Relaxed structures from a DFT study of SiGe (F-43m) with P on 0.926% of the Si sites (2.2×10²⁰ cm⁻³); ordered alloy, periodic array of neutral dopants, at the undoped r2SCAN lattice

They can include metastable forms, forms that only their symmetry keeps from distorting, and reference structures, such as a clean host or a free molecule. Many lattices were held, and may come from another functional.

A doped cell (108 Ge, 1 P and 107 Si atoms), relaxed in r2SCAN on the undoped crystal's lattice:
216
Lattice="16.6404 0 0 0 16.6404 0 0 0 16.6404" pbc="T T T"
Ge 0.001 -0.001 -0.001
Ge 5.549 0 0
Ge 11.088 0.005 0.005
Ge 2.775 2.774 -0.001
Ge 8.326 2.767 0.005
Ge 5.545 5.547 -0.001
Ge 16.635 5.553 0.005
Ge 2.771 8.32 0
Ge 8.319 8.321 -0.001
Ge 13.873 8.315 0.005
Ge 0 11.091 0
Ge 5.546 11.094 -0.001
Ge 11.094 11.096 -0.001
Ge 2.774 13.866 -0.001
Ge 8.32 13.869 0
Ge 13.867 13.865 -0.001
Si 1.392 1.383 1.383
Si 6.932 1.388 1.388
Si 12.501 1.386 1.386
Si 15.254 4.139 1.386
Si 4.16 4.16 1.386
Si 9.707 4.181 1.386
Si 1.388 6.932 1.388
Si 6.928 6.938 1.383
Si 12.459 6.934 1.386
Si 4.159 9.707 1.386
Si 9.703 9.712 1.383
Si 15.252 9.709 1.388
Si 1.387 12.479 1.386
Si 6.933 12.481 1.386
Si 12.48 12.48 1.386
Si 15.258 15.249 1.383
Si 4.161 15.253 1.386
Si 9.708 15.252 1.388
Ge 2.775 -0.001 2.774
Ge 8.326 0.005 2.767
Ge 0.012 2.771 2.771
Ge 5.544 2.774 2.774
Ge 11.086 2.766 2.766
Ge 2.776 5.547 2.774
Ge 8.308 5.549 2.771
Ge 13.875 5.554 2.766
Ge 5.545 8.321 2.774
Ge 11.092 8.332 2.771
Ge 16.635 8.315 2.767
Ge 2.772 11.092 2.774
Ge 8.32 11.096 2.774
Ge 13.867 11.096 2.774
Ge 0.001 13.865 2.774
Ge 5.548 13.869 2.774
Ge 11.094 13.864 2.774
Ge 13.869 16.628 2.771
Si 15.254 1.386 4.139
Si 9.707 6.934 4.139
Si 4.16 1.386 4.16
Si 9.707 1.386 4.181
Si 1.392 4.16 4.16
Si 6.928 4.16 4.16
P 12.48 4.16 4.16
Si 4.16 6.934 4.16
Si 15.254 6.934 4.181
Si 1.383 9.703 4.162
Si 6.938 9.703 4.158
Si 12.48 9.712 4.16
Si 4.16 12.48 4.16
Si 9.707 12.48 4.16
Si 15.254 12.48 4.16
Si 12.48 15.248 4.16
Si 1.383 15.258 4.158
Si 6.938 15.258 4.162
Ge 5.545 -0.001 5.547
Ge 2.776 2.774 5.547
Ge 8.308 2.771 5.549
Ge 0.012 5.549 5.549
Ge 5.544 5.547 5.547
Ge 2.775 8.321 5.547
Ge 13.869 8.332 5.549
Ge 0.001 11.096 5.547
Ge 5.548 11.092 5.546
Ge 11.094 11.096 5.547
Ge 2.772 13.869 5.546
Ge 8.32 13.865 5.547
Ge 13.867 13.864 5.547
Ge 11.092 16.628 5.549
Ge 16.635 0.005 5.553
Ge 13.875 2.766 5.554
Ge 11.086 5.554 5.554
Ge 8.326 8.315 5.553
Si 1.388 1.388 6.932
Si 6.928 1.383 6.938
Si 12.459 1.386 6.934
Si 9.707 4.139 6.934
Si 4.16 4.16 6.934
Si 15.254 4.181 6.934
Si 1.392 6.938 6.938
Si 6.932 6.932 6.932
Si 12.501 6.934 6.934
Si 4.161 9.707 6.934
Si 9.708 9.709 6.932
Si 15.258 9.712 6.938
Si 1.387 12.481 6.934
Si 6.933 12.479 6.934
Si 12.48 12.48 6.934
Si 9.703 15.249 6.938
Si 4.159 15.253 6.934
Si 15.252 15.252 6.932
Ge 2.771 0 8.32
Ge 8.319 -0.001 8.321
Ge 13.873 0.005 8.315
Ge 5.545 2.774 8.321
Ge 11.092 2.771 8.332
Ge 16.635 2.767 8.315
Ge 2.775 5.547 8.321
Ge 13.869 5.549 8.332
Ge 8.326 5.553 8.315
Ge 0.001 8.321 8.321
Ge 5.549 8.32 8.32
Ge 11.088 8.315 8.315
Ge 2.774 11.094 8.321
Ge 8.32 11.091 8.32
Ge 13.867 11.096 8.321
Ge 0 13.869 8.32
Ge 5.546 13.866 8.321
Ge 11.094 13.865 8.321
Si 4.159 1.386 9.707
Si 9.703 1.383 9.712
Si 15.252 1.388 9.709
Si 1.383 4.162 9.703
Si 6.938 4.158 9.703
Si 12.48 4.16 9.712
Si 4.161 6.934 9.707
Si 9.708 6.932 9.709
Si 15.258 6.938 9.712
Si 1.388 9.708 9.708
Si 6.933 9.707 9.707
Si 12.482 9.703 9.703
Si 4.16 12.48 9.708
Si 9.706 12.479 9.707
Si 15.254 12.481 9.707
Si 1.387 15.254 9.707
Si 6.933 15.253 9.708
Si 12.479 15.258 9.703
Ge 0 0 11.091
Ge 5.546 -0.001 11.094
Ge 11.094 -0.001 11.096
Ge 2.772 2.774 11.092
Ge 8.32 2.774 11.096
Ge 13.867 2.774 11.096
Ge 0.001 5.547 11.096
Ge 5.548 5.546 11.092
Ge 11.094 5.547 11.096
Ge 2.774 8.321 11.094
Ge 8.32 8.32 11.091
Ge 13.867 8.321 11.096
Ge 0.001 11.094 11.094
Ge 5.547 11.094 11.094
Ge 11.094 11.092 11.092
Ge 2.774 13.867 11.094
Ge 8.319 13.866 11.094
Ge 13.866 13.869 11.092
Si 1.387 1.386 12.479
Si 6.933 1.386 12.481
Si 12.48 1.386 12.48
Si 4.16 4.16 12.48
Si 9.707 4.16 12.48
Si 15.254 4.16 12.48
Si 1.387 6.934 12.481
Si 6.933 6.934 12.479
Si 12.48 6.934 12.48
Si 4.16 9.708 12.48
Si 9.706 9.707 12.479
Si 15.254 9.707 12.481
Si 1.387 12.48 12.48
Si 6.933 12.48 12.48
Si 12.48 12.48 12.48
Si 4.16 15.253 12.48
Si 9.706 15.253 12.481
Si 15.254 15.253 12.479
Ge 2.774 -0.001 13.866
Ge 8.32 0 13.869
Ge 13.867 -0.001 13.865
Ge 0.001 2.774 13.865
Ge 5.548 2.774 13.869
Ge 11.094 2.774 13.864
Ge 2.772 5.546 13.869
Ge 8.32 5.547 13.865
Ge 13.867 5.547 13.864
Ge 0 8.32 13.869
Ge 5.546 8.321 13.866
Ge 11.094 8.321 13.865
Ge 2.774 11.094 13.867
Ge 8.319 11.094 13.866
Ge 13.866 11.092 13.869
Ge 0.001 13.866 13.866
Ge 5.547 13.867 13.867
Ge 11.094 13.869 13.869
Si 15.258 1.383 15.249
Si 12.48 4.16 15.248
Si 9.703 6.938 15.249
Si 4.161 1.386 15.253
Si 9.708 1.388 15.252
Si 1.383 4.158 15.258
Si 6.938 4.162 15.258
Si 4.159 6.934 15.253
Si 15.252 6.932 15.252
Si 1.387 9.707 15.254
Si 6.933 9.708 15.253
Si 12.479 9.703 15.258
Si 4.16 12.48 15.253
Si 9.706 12.481 15.253
Si 15.254 12.479 15.253
Si 1.388 15.253 15.253
Si 6.933 15.254 15.254
Si 12.482 15.258 15.258
Ge 13.869 2.771 16.628
Ge 11.092 5.549 16.628
